Crystal record: CuSn6Sb2 (P-62m)

CuSn6Sb2 was built from CuIn6Sb2 (P-62m) by replacing In by Sn.

Structure relaxed by r2SCAN in the program VASP. Relaxed separately: PBEsol (GPAW), the machine-learned potential PET-OMat-S and SG4 (VASP).

Computing times, on virtual CPUs of a shared Intel Xeon server
Method | k-points | One run
r2SCAN (VASP) | 5×5×7 | not given
r2SCAN (GPAW) | 5×5×7 | 7 min on 8 CPUs
PBEsol (GPAW) | 5×5×7 | 2.5 min on 2 CPUs
SG4 (VASP) | 5×5×7 | not given
revTPSS (VASP) | 5×5×7 | not given
PET-OMat-S | n/a | under 1 s on 1 CPU
One run is the wall time to compute the 9-atom cell from scratch, at fixed geometry with those k-points, plus any analysis of its bands, orbitals and charges, which differs between methods.

SG4 is a GGA for solids, built on the semiclassical atom's expansion to fourth order. The density of states is a broadened average over interpolated bands, and can be 20% or more from the value at the Fermi level itself.

Property | Method and value
Formation energy (eV/atom) | r2SCAN gives 0.198, PBEsol gives 0.038, PET-OMat-S gives 0.069, SG4 gives −0.037
Volume per atom (Å³) | r2SCAN gives 26.27, PBEsol gives 25.19, PET-OMat-S gives 26.77, SG4 gives 24.96
Density of states at E_F (states/eV per atom) | r2SCAN gives 0.43, PBEsol gives 0.46, SG4 gives 0.46

It has no band gap in r2SCAN.

At 0 K, PET-OMat-S finds a vibration that is very soft or unstable. In r2SCAN it is unstable against its elements.

data_CuSn6Sb2
_symmetry_space_group_name_H-M 'P-62m'
_symmetry_Int_Tables_number 189
_cell_length_a 8.042
_cell_length_b 8.042
_cell_length_c 4.221
_cell_angle_alpha 90
_cell_angle_beta 90
_cell_angle_gamma 120
loop_
_atom_site_label
_atom_site_fract_x
_atom_site_fract_y
_atom_site_fract_z
Cu1 0 0 0
Sn1 0 0.6346 0
Sn2 0 0.2336 0.5
Sb1 0.3333 0.6667 0.5